Relaxed structures: ZnMoN2

Films of ZnMoN2 with (11-20) faces were cut to different thicknesses. Each has the bulk's composition, and bare surfaces. Indices refer to the conventional cell of the ordered crystal (P63/mmc). The in-plane lattice was held at the bulk's, and all atoms relaxed.

ZnMoN2 (P63/mmc), relaxed in r2SCAN+rVV10:
{"group": "P6_3/mmc", "cell": {"a": 2.899, "c": 10.665}, "sites": [["Mo", "2c", "1/3", "2/3", 0.25], ["N", "4f", "1/3", "2/3", 0.6291], ["Zn", "2a", 0, 0, 0]]}

The (11-20) surface of ZnMoN2 (P63/mmc), 4.3 Å film, relaxed in r2SCAN:
24
Lattice="10.6949 0 0 0 5.03 0 0 0 15.8896" pbc="T T F"
N 1.227 1.092 6.325
N 4.12 1.092 6.325
N 6.575 3.938 6.325
N 9.468 3.938 6.325
Zn 0 2.515 6.421
Zn 5.347 2.515 6.421
Mo 8.021 0.006 6.598
Mo 2.674 5.024 6.598
Zn 0 0 7.945
Zn 5.347 0 7.945
N 6.785 1.375 7.945
N 9.257 1.375 7.945
Mo 2.674 2.154 7.945
Mo 8.021 2.876 7.945
N 1.438 3.655 7.945
N 3.909 3.655 7.945
Mo 8.021 0.006 9.292
Mo 2.674 5.024 9.292
Zn 0 2.515 9.469
Zn 5.347 2.515 9.469
N 1.227 1.092 9.564
N 4.12 1.092 9.564
N 6.575 3.938 9.564
N 9.468 3.938 9.564

The (11-20) surface of ZnMoN2 (P63/mmc), 4.3 Å film, relaxed in PBEsol:
24
Lattice="10.6726 0 0 0 5.0047 0 0 0 15.8896" pbc="T T F"
N 1.271 1.127 6.437
N 4.065 1.127 6.437
Zn 0 2.502 6.44
Zn 5.336 2.502 6.44
N 6.608 3.878 6.437
N 9.401 3.878 6.437
Mo 8.004 0.088 6.623
Mo 2.668 4.917 6.623
Zn 0 0 7.945
Zn 5.336 0 7.945
N 6.793 1.344 7.945
N 9.216 1.344 7.945
Mo 2.668 2.142 7.945
Mo 8.004 2.863 7.945
N 1.456 3.661 7.945
N 3.88 3.661 7.945
Mo 8.004 0.088 9.266
Mo 2.668 4.917 9.266
Zn 0 2.502 9.45
Zn 5.336 2.502 9.45
N 1.271 1.127 9.453
N 4.065 1.127 9.453
N 6.608 3.878 9.453
N 9.401 3.878 9.453

The (11-20) surface of ZnMoN2 (P63/mmc), 4.3 Å film, relaxed in r2SCAN+rVV10:
24
Lattice="10.6644 0 0 0 5.021 0 0 0 15.8896" pbc="T T F"
N 1.224 1.079 6.337
N 4.109 1.079 6.337
N 6.556 3.942 6.337
N 9.441 3.942 6.337
Zn 0 2.51 6.434
Zn 5.332 2.51 6.434
Mo 7.998 0.03 6.598
Mo 2.666 4.991 6.598
Zn 0 0 7.945
Zn 5.332 0 7.945
N 6.763 1.388 7.945
N 9.234 1.388 7.945
Mo 2.666 2.129 7.945
Mo 7.998 2.892 7.945
N 1.431 3.633 7.945
N 3.901 3.633 7.945
Mo 7.998 0.03 9.292
Mo 2.666 4.991 9.292
Zn 0 2.51 9.455
Zn 5.332 2.51 9.455
N 1.224 1.079 9.553
N 4.109 1.079 9.553
N 6.556 3.942 9.553
N 9.441 3.942 9.553

The (11-20) surface of ZnMoN2 (P63/mmc), 5.8 Å film, relaxed in r2SCAN:
32
Lattice="10.6949 0 0 0 5.03 0 0 0 17.3344" pbc="T T F"
N 1.315 1.207 6.364
N 4.032 1.207 6.364
Zn 0 2.515 6.422
Zn 5.347 2.515 6.422
N 6.663 3.823 6.364
N 9.38 3.823 6.364
Mo 8.021 0.109 6.635
Mo 2.674 4.921 6.635
Zn 0 0 7.489
Zn 5.347 0 7.489
Mo 2.674 2.268 7.867
Mo 8.021 2.762 7.867
N 6.817 1.13 8.02
N 9.225 1.13 8.02
N 1.47 3.9 8.02
N 3.878 3.9 8.02
N 1.47 1.385 9.314
N 3.878 1.385 9.314
N 6.817 3.645 9.314
N 9.225 3.645 9.314
Mo 8.021 0.247 9.467
Mo 2.674 4.783 9.467
Zn 0 2.515 9.846
Zn 5.347 2.515 9.846
Mo 2.674 2.406 10.699
Mo 8.021 2.624 10.699
Zn 0 0 10.912
Zn 5.347 0 10.912
N 6.663 1.308 10.97
N 9.38 1.308 10.97
N 1.315 3.722 10.97
N 4.032 3.722 10.97

The (11-20) surface of ZnMoN2 (P63/mmc), 5.8 Å film, relaxed in PBEsol:
32
Lattice="10.6726 0 0 0 5.0047 0 0 0 17.3344" pbc="T T F"
N 1.342 1.228 6.39
N 3.994 1.228 6.39
N 6.678 3.777 6.39
N 9.331 3.777 6.39
Zn 0 2.502 6.479
Zn 5.336 2.502 6.479
Mo 8.004 0.14 6.642
Mo 2.668 4.865 6.642
Zn 0 0 7.451
Zn 5.336 0 7.451
Mo 2.668 2.242 7.87
Mo 8.004 2.763 7.87
N 6.803 1.127 8.018
N 9.206 1.127 8.018
N 1.467 3.878 8.018
N 3.869 3.878 8.018
N 1.467 1.376 9.316
N 3.869 1.376 9.316
N 6.803 3.629 9.316
N 9.206 3.629 9.316
Mo 8.004 0.261 9.465
Mo 2.668 4.744 9.465
Zn 0 2.502 9.883
Zn 5.336 2.502 9.883
Mo 2.668 2.363 10.692
Mo 8.004 2.642 10.692
Zn 0 0 10.855
Zn 5.336 0 10.855
N 6.678 1.275 10.944
N 9.331 1.275 10.944
N 1.342 3.73 10.944
N 3.994 3.73 10.944

The (11-20) surface of ZnMoN2 (P63/mmc), 5.8 Å film, relaxed in r2SCAN+rVV10:
32
Lattice="10.6644 0 0 0 5.021 0 0 0 17.3344" pbc="T T F"
N 1.314 1.191 6.377
N 4.018 1.191 6.377
N 6.646 3.83 6.377
N 9.35 3.83 6.377
Zn 0 2.51 6.459
Zn 5.332 2.51 6.459
Mo 7.998 0.137 6.635
Mo 2.666 4.884 6.635
Zn 0 0 7.515
Zn 5.332 0 7.515
Mo 2.666 2.23 7.868
Mo 7.998 2.791 7.868
N 6.79 1.163 8.017
N 9.206 1.163 8.017
N 1.458 3.858 8.017
N 3.874 3.858 8.017
N 1.458 1.348 9.318
N 3.874 1.348 9.318
N 6.79 3.673 9.318
N 9.206 3.673 9.318
Mo 7.998 0.28 9.466
Mo 2.666 4.741 9.466
Zn 0 2.51 9.819
Zn 5.332 2.51 9.819
Mo 2.666 2.373 10.7
Mo 7.998 2.648 10.7
Zn 0 0 10.875
Zn 5.332 0 10.875
N 6.646 1.32 10.957
N 9.35 1.32 10.957
N 1.314 3.701 10.957
N 4.018 3.701 10.957

The (11-20) surface of ZnMoN2 (P63/mmc), 7.2 Å film, relaxed in r2SCAN:
40
Lattice="10.6949 0 0 0 5.03 0 0 0 18.7791" pbc="T T F"
N 1.303 1.179 6.344
N 4.044 1.179 6.344
Zn 0 2.515 6.307
Zn 5.347 2.515 6.307
N 6.651 3.851 6.344
N 9.392 3.851 6.344
Mo 8.021 0.114 6.607
Mo 2.674 4.916 6.607
Zn 0 0 7.492
Zn 5.347 0 7.492
Mo 2.674 2.219 7.881
Mo 8.021 2.811 7.881
N 6.778 1.222 7.958
N 9.265 1.222 7.958
N 1.43 3.808 7.958
N 3.917 3.808 7.958
Mo 8.021 0.388 9.39
N 1.496 1.359 9.39
N 3.851 1.359 9.39
Zn 0 2.515 9.39
Zn 5.347 2.515 9.39
N 6.844 3.671 9.39
N 9.199 3.671 9.39
Mo 2.674 4.642 9.39
N 6.778 1.222 10.821
N 9.265 1.222 10.821
N 1.43 3.808 10.821
N 3.917 3.808 10.821
Mo 2.674 2.219 10.898
Mo 8.021 2.811 10.898
Zn 0 0 11.287
Zn 5.347 0 11.287
Mo 8.021 0.114 12.172
Mo 2.674 4.916 12.172
N 1.303 1.179 12.435
N 4.044 1.179 12.435
N 6.651 3.851 12.435
N 9.392 3.851 12.435
Zn 0 2.515 12.472
Zn 5.347 2.515 12.472

The (11-20) surface of ZnMoN2 (P63/mmc), 7.2 Å film, relaxed in PBEsol:
40
Lattice="10.6726 0 0 0 5.0047 0 0 0 18.7791" pbc="T T F"
Zn 0 2.502 6.291
Zn 5.336 2.502 6.291
N 1.342 1.224 6.384
N 3.995 1.224 6.384
N 6.678 3.781 6.384
N 9.331 3.781 6.384
Mo 8.004 0.151 6.608
Mo 2.668 4.853 6.608
Zn 0 0 7.399
Zn 5.336 0 7.399
Mo 2.668 2.209 7.888
Mo 8.004 2.796 7.888
N 6.771 1.183 7.968
N 9.238 1.183 7.968
N 1.435 3.821 7.968
N 3.902 3.821 7.968
Mo 8.004 0.354 9.39
N 1.504 1.372 9.39
N 3.832 1.372 9.39
Zn 0 2.502 9.39
Zn 5.336 2.502 9.39
N 6.84 3.633 9.39
N 9.169 3.633 9.39
Mo 2.668 4.65 9.39
N 6.771 1.183 10.811
N 9.238 1.183 10.811
N 1.435 3.821 10.811
N 3.902 3.821 10.811
Mo 2.668 2.209 10.891
Mo 8.004 2.796 10.891
Zn 0 0 11.38
Zn 5.336 0 11.38
Mo 8.004 0.151 12.171
Mo 2.668 4.853 12.171
N 1.342 1.224 12.395
N 3.995 1.224 12.395
N 6.678 3.781 12.395
N 9.331 3.781 12.395
Zn 0 2.502 12.488
Zn 5.336 2.502 12.488

The (11-20) surface of ZnMoN2 (P63/mmc), 7.2 Å film, relaxed in r2SCAN+rVV10:
40
Lattice="10.6644 0 0 0 5.021 0 0 0 18.7791" pbc="T T F"
N 1.299 1.153 6.365
N 4.033 1.153 6.365
Zn 0 2.51 6.356
Zn 5.332 2.51 6.356
N 6.631 3.868 6.365
N 9.365 3.868 6.365
Mo 7.998 0.146 6.61
Mo 2.666 4.875 6.61
Zn 0 0 7.559
Zn 5.332 0 7.559
Mo 2.666 2.171 7.885
Mo 7.998 2.85 7.885
N 6.75 1.265 7.959
N 9.246 1.265 7.959
N 1.418 3.756 7.959
N 3.914 3.756 7.959
Mo 7.998 0.433 9.39
N 1.479 1.307 9.39
N 3.853 1.307 9.39
Zn 0 2.51 9.39
Zn 5.332 2.51 9.39
N 6.811 3.714 9.39
N 9.185 3.714 9.39
Mo 2.666 4.588 9.39
N 6.75 1.265 10.82
N 9.246 1.265 10.82
N 1.418 3.756 10.82
N 3.914 3.756 10.82
Mo 2.666 2.171 10.894
Mo 7.998 2.85 10.894
Zn 0 0 11.22
Zn 5.332 0 11.22
Mo 7.998 0.146 12.169
Mo 2.666 4.875 12.169
N 1.299 1.153 12.414
N 4.033 1.153 12.414
Zn 0 2.51 12.423
Zn 5.332 2.51 12.423
N 6.631 3.868 12.414
N 9.365 3.868 12.414
